Relaxed structures: HfWSi

Films of HfWSi with (100) faces were cut to different thicknesses. Each has the bulk's composition, and bare surfaces. The in-plane lattice was held at the bulk's, and all atoms relaxed.

The (100) surface of HfWSi (Pnma), 3.4 Å film, relaxed in r2SCAN (VASP):
6
Lattice="3.5031 0 0 0 8.1493 0 0 0 15.8722" pbc="T T F"
Hf 0.876 6.633 6.78
Si 0.876 1.173 7.443
W 0.876 3.704 7.504
Si 2.627 5.247 8.43
W 2.627 7.779 8.368
Hf 2.627 2.558 9.092

The (100) surface of HfWSi (Pnma), 3.4 Å film, relaxed in PBEsol (GPAW):
6
Lattice="3.4829 0 0 0 8.1325 0 0 0 15.8722" pbc="T T F"
Hf 0.871 6.587 6.781
Si 0.871 1.185 7.383
W 0.871 3.714 7.524
W 2.612 7.78 8.349
Si 2.612 5.251 8.489
Hf 2.612 2.521 9.091

The (100) surface of HfWSi (Pnma), 6.9 Å film, relaxed in r2SCAN (VASP):
12
Lattice="3.5031 0 0 0 8.1493 0 0 0 19.3156" pbc="T T F"
Hf 0.876 6.773 6.758
W 0.876 3.609 7.326
Si 0.876 1.145 7.803
Si 2.627 5.164 7.91
W 2.627 7.634 8.741
Hf 2.627 2.717 9.308
Hf 0.876 5.433 10.007
W 0.876 0.515 10.575
Si 0.876 2.986 11.405
Si 2.627 7.005 11.513
W 2.627 4.54 11.99
Hf 2.627 1.376 12.557

The (100) surface of HfWSi (Pnma), 6.9 Å film, relaxed in PBEsol (GPAW):
12
Lattice="3.4829 0 0 0 8.1325 0 0 0 19.3156" pbc="T T F"
Hf 0.871 6.75 6.756
W 0.871 3.601 7.311
Si 0.871 1.144 7.785
Si 2.612 5.156 7.933
W 2.612 7.619 8.753
Hf 2.612 2.705 9.301
Hf 0.871 5.427 10.015
W 0.871 0.513 10.562
Si 0.871 2.976 11.383
Si 2.612 6.989 11.53
W 2.612 4.531 12.004
Hf 2.612 1.382 12.56

The (100) surface of HfWSi (Pnma), 10.3 Å film, relaxed in r2SCAN (VASP):
18
Lattice="3.5031 0 0 0 8.1493 0 0 0 22.759" pbc="T T F"
Hf 0.876 6.732 6.716
W 0.876 3.632 7.343
Si 0.876 1.153 7.787
Si 2.627 5.171 7.921
W 2.627 7.638 8.716
Hf 2.627 2.723 9.328
Hf 0.876 5.45 9.983
W 0.876 0.499 10.555
Si 2.627 7.035 11.34
Si 0.876 2.96 11.419
W 2.627 4.573 12.204
Hf 2.627 1.375 12.776
Hf 0.876 6.797 13.431
W 0.876 3.564 14.043
Si 0.876 1.097 14.838
Si 2.627 5.228 14.972
W 2.627 7.707 15.416
Hf 2.627 2.657 16.043

The (100) surface of HfWSi (Pnma), 10.3 Å film, relaxed in PBEsol (GPAW):
18
Lattice="3.4829 0 0 0 8.1325 0 0 0 22.759" pbc="T T F"
Hf 0.871 6.717 6.723
W 0.871 3.62 7.332
Si 0.871 1.152 7.783
Si 2.612 5.164 7.938
W 2.612 7.621 8.726
Hf 2.612 2.713 9.327
Hf 0.871 5.439 9.99
W 0.871 0.502 10.546
Si 2.612 7.021 11.348
Si 0.871 2.954 11.411
W 2.612 4.569 12.213
Hf 2.612 1.373 12.769
Hf 0.871 6.78 13.432
W 0.871 3.555 14.033
Si 0.871 1.097 14.821
Si 2.612 5.219 14.976
W 2.612 7.687 15.427
Hf 2.612 2.651 16.036

The (100) surface of HfWSi (Pnma), 13.8 Å film, relaxed in r2SCAN (VASP):
24
Lattice="3.5031 0 0 0 8.1493 0 0 0 26.2023" pbc="T T F"
Hf 0.876 6.747 6.712
W 0.876 3.639 7.351
Si 0.876 1.16 7.792
Si 2.627 5.182 7.908
W 2.627 7.645 8.711
Hf 2.627 2.717 9.328
Hf 0.876 5.458 9.959
W 0.876 0.504 10.554
Si 2.627 7.037 11.338
Si 0.876 2.94 11.424
W 2.627 4.573 12.178
Hf 2.627 1.356 12.8
Hf 0.876 6.794 13.402
W 0.876 3.576 14.024
Si 2.627 5.21 14.778
Si 0.876 1.112 14.864
W 2.627 7.645 15.648
Hf 2.627 2.692 16.243
Hf 0.876 5.432 16.875
W 0.876 0.504 17.491
Si 0.876 2.968 18.294
Si 2.627 6.989 18.41
W 2.627 4.51 18.852
Hf 2.627 1.402 19.491

The (100) surface of HfWSi (Pnma), 13.8 Å film, relaxed in PBEsol (GPAW):
24
Lattice="3.4829 0 0 0 8.1325 0 0 0 26.2023" pbc="T T F"
Hf 0.871 6.729 6.717
W 0.871 3.625 7.34
Si 0.871 1.157 7.787
Si 2.612 5.172 7.929
W 2.612 7.627 8.722
Hf 2.612 2.708 9.327
Hf 0.871 5.445 9.971
W 0.871 0.506 10.545
Si 2.612 7.023 11.346
Si 0.871 2.933 11.418
W 2.612 4.568 12.185
Hf 2.612 1.352 12.798
Hf 0.871 6.78 13.404
W 0.871 3.564 14.017
Si 2.612 5.2 14.784
Si 0.871 1.11 14.856
W 2.612 7.627 15.657
Hf 2.612 2.688 16.231
Hf 0.871 5.425 16.875
W 0.871 0.505 17.48
Si 0.871 2.961 18.274
Si 2.612 6.975 18.415
W 2.612 4.508 18.862
Hf 2.612 1.403 19.485
